Relaxed structures: Ag2PdO2

In Ag2PdO2, one Pd atom in 7 was replaced by Li or Bi. All runs used one cell of 35 atoms, in which the atoms and the lattice relaxed.

Ag2PdO2 (C2/m), relaxed in PBE (VASP):
{"group": "C2/m", "cell": {"a": 5.487, "b": 10.231, "c": 3.044, "beta": 123.68}, "sites": [["Ag", "4g", 0, 0.36, 0], ["O", "4h", 0, 0.1358, 0.5], ["Pd", "2a", 0, 0, 0]]}

Li substituting for Pd in Ag2PdO2 (C2/m), 1 in 7, relaxed in PBE (VASP):
{"group": "C2/m", "cell": {"a": 13.871, "b": 10.216, "c": 7.568, "beta": 114.0}, "sites": [["Ag", "4g", 0, 0.357, 0], ["Ag", "8j", 0.0671, 0.1429, 0.7177], ["Ag", "8j", 0.1434, 0.357, 0.4201], ["Ag", "8j", 0.2133, 0.142, 0.147], ["Li", "2a", 0, 0, 0], ["O", "4h", 0, 0.3659, 0.5], ["O", "8j", 0.0732, 0.1375, 0.215], ["O", "8j", 0.1458, 0.365, 0.9294], ["O", "8j", 0.2067, 0.1354, 0.6427], ["Pd", "4i", 0.0724, 0.5, 0.7147], ["Pd", "4i", 0.1392, 0, 0.4221], ["Pd", "4i", 0.2197, 0.5, 0.1443]]}

Bi substituting for Pd in Ag2PdO2 (C2/m), 1 in 7, relaxed in PBE (VASP):
{"group": "C2/m", "cell": {"a": 13.917, "b": 10.359, "c": 7.75, "beta": 112.6}, "sites": [["Ag", "4g", 0, 0.3591, 0], ["Ag", "8j", 0.0653, 0.1488, 0.7094], ["Ag", "8j", 0.1407, 0.3614, 0.4113], ["Ag", "8j", 0.2235, 0.1449, 0.1674], ["Bi", "2a", 0, 0, 0], ["O", "4h", 0, 0.3658, 0.5], ["O", "8j", 0.0875, 0.138, 0.2584], ["O", "8j", 0.1375, 0.3664, 0.9168], ["O", "8j", 0.2159, 0.1346, 0.6746], ["Pd", "4i", 0.0685, 0.5, 0.7075], ["Pd", "4i", 0.1522, 0, 0.4626], ["Pd", "4i", 0.2128, 0.5, 0.1211]]}
